Relaxed structures: PbSb2O6

One point defect at a time was put into PbSb2O6: O vacancy; Sb vacancy; Pb interstitial. The perfect cell has 27 atoms. Its lattice was held, and the atoms relaxed.

A neutral O vacancy in PbSb2O6 (P-31m), 27-atom cell, relaxed in r2SCAN (VASP):
26
Lattice="2.6592 4.6059 -5.4058 2.6592 -4.6059 -5.4058 -5.3184 0 -5.4058" pbc="T T T"
O -1.674 -2.9 -12.373
O 3.208 0.047 -12.413
O -1.563 2.801 -12.413
Pb 0.01 0.016 -10.782
O -0.926 -1.604 -9.439
O 1.617 -2.867 -9.17
O -3.291 -0.033 -9.17
O 2.006 -0.015 -9.184
O -1.016 1.729 -9.184
O 1.655 2.866 -9.224
Sb -0.087 -3.007 -8.155
Sb -2.561 -1.579 -8.155
Sb 2.638 -1.555 -8.06
Sb -2.665 1.507 -8.06
Sb 2.682 1.535 -8.118
Sb -0.012 3.09 -8.118
O 0.965 -1.714 -6.986
O -1.967 -0.021 -6.986
O 3.298 -0.01 -6.985
O 1.044 1.809 -6.992
O -1.657 2.851 -6.985
Pb 0.041 0.072 -5.378
Pb 2.616 4.532 -5.433
O 1.661 -2.892 -3.852
O -3.335 -0.007 -3.852
O 1.625 2.814 -3.768

A neutral O vacancy in PbSb2O6 (P-31m), 27-atom cell, relaxed in PBE (VASP):
26
Lattice="2.6912 4.6612 -5.4708 2.6912 -4.6612 -5.4708 -5.3823 0 -5.4708" pbc="T T T"
O 3.258 0.039 -12.553
O -1.595 2.841 -12.553
O -1.692 -2.93 -12.522
Pb -0.003 -0.006 -10.898
O -0.945 -1.637 -9.545
O 1.641 -2.899 -9.29
O -3.331 -0.028 -9.29
O 2.033 -0.014 -9.304
O -1.029 1.754 -9.304
O 1.673 2.897 -9.34
Sb -0.075 -3.049 -8.251
Sb -2.603 -1.589 -8.251
Sb 2.674 -1.569 -8.162
Sb -2.696 1.532 -8.162
Sb 2.711 1.553 -8.214
Sb -0.01 3.125 -8.214
O 0.985 -1.735 -7.064
O -1.995 -0.014 -7.064
O 3.341 -0.007 -7.068
O 1.051 1.82 -7.071
O -1.677 2.89 -7.068
Pb 2.652 4.594 -5.493
Pb 0.039 0.068 -5.447
O 1.678 -2.924 -3.898
O -3.371 -0.009 -3.898
O 1.647 2.853 -3.826

A neutral Sb vacancy in PbSb2O6 (P-31m), 27-atom cell, spin-polarized, relaxed in r2SCAN (VASP):
{"group": "R32", "cell": {"a": 9.212, "c": 16.217}, "sites": [["O", "18f", 0.082, 0.8727, 0.8977], ["O", "18f", 0.0936, 0.8782, 0.2365], ["O", "18f", 0.1033, 0.5571, 0.2463], ["Pb", "9d", 0, 0.309, 0], ["Sb", "6c", 0, 0, 0.1714], ["Sb", "9e", 0, 0.6903, 0.5]]}

A neutral Pb interstitial in PbSb2O6 (P-31m), 27-atom cell, relaxed in r2SCAN (VASP):
{"group": "R3", "cell": {"a": 9.212, "c": 16.217}, "sites": [["O", "9b", 0.0571, 0.5037, 0.5835], ["O", "9b", 0.0711, 0.2028, 0.5684], ["O", "9b", 0.1015, 0.8939, 0.219], ["O", "9b", 0.1959, 0.47, 0.0926], ["O", "9b", 0.1971, 0.4569, 0.7551], ["O", "9b", 0.2042, 0.0904, 0.7865], ["Pb", "3a", 0, 0, 0.9477], ["Pb", "9b", 0.0064, 0.7144, 0.3319], ["Sb", "3a", 0, 0, 0.1526], ["Sb", "3a", 0, 0, 0.4997], ["Sb", "3a", 0, 0, 0.7193], ["Sb", "9b", 0.0049, 0.3365, 0.8344]]}

A neutral Pb interstitial in PbSb2O6 (P-31m), 27-atom cell, relaxed in PBE (VASP):
{"group": "R3", "cell": {"a": 9.322, "c": 16.412}, "sites": [["O", "9b", 0.0733, 0.5186, 0.9096], ["O", "9b", 0.0752, 0.205, 0.9023], ["O", "9b", 0.0961, 0.2069, 0.5598], ["O", "9b", 0.1989, 0.0653, 0.7616], ["O", "9b", 0.1999, 0.4601, 0.0924], ["O", "9b", 0.2127, 0.4535, 0.7748], ["Pb", "3a", 0, 0, 0.2913], ["Pb", "9b", 0.0011, 0.7093, 0.6656], ["Sb", "3a", 0, 0, 0.0478], ["Sb", "3a", 0, 0, 0.4929], ["Sb", "3a", 0, 0, 0.834], ["Sb", "9b", 0.0004, 0.3369, 0.8341]]}
